Relaxed structures: Pt3SSe5

In a sheet of Pt3SSe5, one S atom in 4 was replaced by N, P or Sb. All runs used one cell of 36 atoms, in which the atoms and the in-plane lattice relaxed.

N substituting for S in a sheet of Pt3SSe5, 1 in 4, spin-polarized, relaxed in PBEsol (VASP):
36
Lattice="12.6477 0 0 -6.3238 10.9532 0 0 0 15.5807" pbc="T T F"
Se 10.465 0 6.401
Se 1.091 1.89 6.401
Se -5.233 9.063 6.401
Se 4.172 0 6.525
Se 7.369 1.855 6.518
Se -2.086 3.613 6.525
Se 4.246 3.644 6.518
Se 1.033 5.499 6.518
Se 7.357 5.454 6.518
Se -2.078 7.309 6.518
Se 4.238 7.34 6.525
Se 1.045 9.098 6.518
Pt 1.988 0 7.74
Pt -0.994 1.722 7.74
Pt 5.33 9.232 7.74
Pt 8.398 0 7.8
Pt 5.263 1.8 7.839
Pt 2.125 3.68 7.8
Pt 8.458 3.658 7.839
Pt -1.073 5.458 7.839
Pt 5.251 5.496 7.839
Pt -4.199 7.273 7.8
Pt 2.134 7.295 7.839
Pt -1.061 9.154 7.839
N 0 0 8.377
S 6.321 0 9.003
S -3.161 5.474 9.003
S 3.163 5.479 9.003
Se 3.093 1.792 9.111
Se 9.549 1.783 9.111
Se 0.005 3.575 9.111
Se 6.329 7.378 9.111
Se -3.231 9.161 9.111
Se 3.225 9.17 9.111
Se 6.324 3.651 9.159
Se 0 7.302 9.159

P substituting for S in a sheet of Pt3SSe5, 1 in 4, spin-polarized, relaxed in PBEsol (VASP):
36
Lattice="12.751 0 0 -6.3755 11.0427 0 0 0 15.5807" pbc="T T F"
Se 4.296 0 6.443
Se -2.148 3.72 6.443
Se 4.228 7.322 6.443
Se 10.607 0 6.519
Se 1.072 1.856 6.519
Se 7.462 1.864 6.493
Se 4.259 3.648 6.493
Se 1.03 5.512 6.493
Se 7.406 5.531 6.493
Se -2.117 7.394 6.493
Se -5.304 9.186 6.519
Se 1.087 9.179 6.493
Pt 2.123 0 7.815
Pt 8.473 0 7.804
Pt -1.062 1.839 7.815
Pt 5.338 1.816 7.791
Pt 2.139 3.705 7.804
Pt 8.509 3.715 7.791
Pt -1.096 5.531 7.791
Pt 5.279 5.511 7.791
Pt -4.236 7.338 7.804
Pt 2.133 7.328 7.791
Pt -1.037 9.226 7.791
Pt 5.314 9.204 7.815
P 0 0 8.768
S 6.382 0 8.951
S -3.191 5.527 8.951
S 3.185 5.516 8.951
Se 3.213 1.844 9.105
Se 9.547 1.861 9.105
Se -0.01 3.705 9.105
Se 6.376 3.681 9.108
Se 6.366 7.338 9.105
Se 0 7.362 9.108
Se -3.162 9.199 9.105
Se 3.172 9.182 9.105

Sb substituting for S in a sheet of Pt3SSe5, 1 in 4, spin-polarized, relaxed in PBEsol (VASP):
36
Lattice="12.7536 0 0 -6.3768 11.045 0 0 0 15.5807" pbc="T T F"
Se 4.336 0 6.393
Se -2.168 3.755 6.393
Se 4.209 7.29 6.393
Se 7.478 1.863 6.467
Se 4.252 3.638 6.467
Se 1.024 5.501 6.467
Se 7.401 5.544 6.467
Se -2.125 7.407 6.467
Se 1.101 9.182 6.467
Se 10.655 0 6.558
Se 1.049 1.818 6.558
Se -5.327 9.227 6.558
Pt 2.161 0 7.823
Pt 8.485 0 7.788
Pt 5.347 1.813 7.761
Pt -1.081 1.872 7.823
Pt 2.134 3.697 7.788
Pt 8.51 3.724 7.761
Pt -1.104 5.537 7.761
Pt 5.273 5.508 7.761
Pt -4.242 7.348 7.788
Pt 2.133 7.321 7.761
Pt -1.03 9.232 7.761
Pt 5.296 9.173 7.823
S 6.384 0 8.924
S -3.192 5.528 8.924
S 3.185 5.517 8.924
Se 3.233 1.856 9.094
Se 9.53 1.872 9.094
Se -0.009 3.728 9.094
Se 6.377 3.682 9.084
Se 6.368 7.317 9.094
Se 0 7.363 9.084
Se -3.144 9.189 9.094
Se 3.153 9.173 9.094
Sb 0 0 9.353
